Relaxed structures: Cs2MgZnF6

In Cs2MgZnF6, one Zn atom in 4 was replaced by Li, Cu or Sb. All runs used one cell of 40 atoms, in which the atoms and the lattice relaxed.

Cs2MgZnF6 (Fm-3m), relaxed in r2SCAN (VASP):
{"group": "Fm-3m", "cell": {"a": 8.403}, "sites": [["Cs", "8c", 0.25, 0.25, 0.25], ["F", "24e", 0, 0, 0.2527], ["Mg", "4b", 0, 0, 0.5], ["Zn", "4a", 0, 0, 0]]}

Li substituting for Zn in Cs2MgZnF6 (Fm-3m), 1 in 4, spin-polarized, relaxed in r2SCAN (VASP):
{"group": "Pm-3m", "cell": {"a": 8.427}, "sites": [["Cs", "8g", 0.2474, 0.2474, 0.2474], ["F", "6e", 0, 0, 0.2678], ["F", "6f", 0.2542, 0.5, 0.5], ["F", "12h", 0, 0.2522, 0.5], ["Li", "1a", 0, 0, 0], ["Mg", "1b", 0.5, 0.5, 0.5], ["Mg", "3d", 0, 0, 0.5], ["Zn", "3c", 0, 0.5, 0.5]]}

Li substituting for Zn in Cs2MgZnF6 (Fm-3m), 1 in 4, spin-polarized, relaxed in PBEsol (Quantum ESPRESSO):
{"group": "Pm-3m", "cell": {"a": 8.394}, "sites": [["Cs", "8g", 0.2471, 0.2471, 0.2471], ["F", "6e", 0, 0, 0.2659], ["F", "6f", 0.2533, 0.5, 0.5], ["F", "12h", 0, 0.2524, 0.5], ["Li", "1a", 0, 0, 0], ["Mg", "1b", 0.5, 0.5, 0.5], ["Mg", "3d", 0, 0, 0.5], ["Zn", "3c", 0, 0.5, 0.5]]}

Cu substituting for Zn in Cs2MgZnF6 (Fm-3m), 1 in 4, spin-polarized, relaxed in r2SCAN (VASP):
{"group": "Pmmm", "cell": {"a": 8.323, "b": 8.323, "c": 8.623}, "sites": [["Cs", "8A", 0.2492, 0.2491, 0.2503], ["Cu", "1a", 0, 0, 0], ["F", "2i", 0.2396, 0, 0], ["F", "2j", 0.2561, 0, 0.5], ["F", "2k", 0.2475, 0.5, 0], ["F", "2l", 0.2521, 0.5, 0.5], ["F", "2m", 0, 0.2391, 0], ["F", "2n", 0, 0.2563, 0.5], ["F", "2o", 0.5, 0.2477, 0], ["F", "2p", 0.5, 0.252, 0.5], ["F", "2q", 0, 0, 0.2757], ["F", "2r", 0, 0.5, 0.2355], ["F", "2s", 0.5, 0, 0.2357], ["F", "2t", 0.5, 0.5, 0.2545], ["Mg", "1b", 0.5, 0, 0], ["Mg", "1c", 0, 0, 0.5], ["Mg", "1e", 0, 0.5, 0], ["Mg", "1h", 0.5, 0.5, 0.5], ["Zn", "1d", 0.5, 0, 0.5], ["Zn", "1f", 0.5, 0.5, 0], ["Zn", "1g", 0, 0.5, 0.5]]}

Cu substituting for Zn in Cs2MgZnF6 (Fm-3m), 1 in 4, spin-polarized, relaxed in PBEsol (Quantum ESPRESSO):
{"group": "Pmmm", "cell": {"a": 8.294, "b": 8.294, "c": 8.588}, "sites": [["Cs", "8A", 0.249, 0.249, 0.2504], ["Cu", "1a", 0, 0, 0], ["F", "2i", 0.2389, 0, 0], ["F", "2j", 0.2567, 0, 0.5], ["F", "2k", 0.2482, 0.5, 0], ["F", "2l", 0.2513, 0.5, 0.5], ["F", "2m", 0, 0.2392, 0], ["F", "2n", 0, 0.2565, 0.5], ["F", "2o", 0.5, 0.2482, 0], ["F", "2p", 0.5, 0.2514, 0.5], ["F", "2q", 0, 0, 0.2746], ["F", "2r", 0, 0.5, 0.2372], ["F", "2s", 0.5, 0, 0.2371], ["F", "2t", 0.5, 0.5, 0.2531], ["Mg", "1b", 0.5, 0, 0], ["Mg", "1c", 0, 0, 0.5], ["Mg", "1e", 0, 0.5, 0], ["Mg", "1h", 0.5, 0.5, 0.5], ["Zn", "1d", 0.5, 0, 0.5], ["Zn", "1f", 0.5, 0.5, 0], ["Zn", "1g", 0, 0.5, 0.5]]}

Sb substituting for Zn in Cs2MgZnF6 (Fm-3m), 1 in 4, spin-polarized, relaxed in r2SCAN (VASP):
{"group": "Pm-3m", "cell": {"a": 8.545}, "sites": [["Cs", "8g", 0.2537, 0.2537, 0.2537], ["F", "6e", 0, 0, 0.2771], ["F", "6f", 0.2559, 0.5, 0.5], ["F", "12h", 0, 0.2526, 0.5], ["Mg", "1b", 0.5, 0.5, 0.5], ["Mg", "3d", 0, 0, 0.5], ["Sb", "1a", 0, 0, 0], ["Zn", "3c", 0, 0.5, 0.5]]}

Sb substituting for Zn in Cs2MgZnF6 (Fm-3m), 1 in 4, spin-polarized, relaxed in PBEsol (Quantum ESPRESSO):
{"group": "Pm-3m", "cell": {"a": 8.521}, "sites": [["Cs", "8g", 0.2542, 0.2542, 0.2542], ["F", "6e", 0, 0, 0.2753], ["F", "6f", 0.255, 0.5, 0.5], ["F", "12h", 0, 0.253, 0.5], ["Mg", "1b", 0.5, 0.5, 0.5], ["Mg", "3d", 0, 0, 0.5], ["Sb", "1a", 0, 0, 0], ["Zn", "3c", 0, 0.5, 0.5]]}
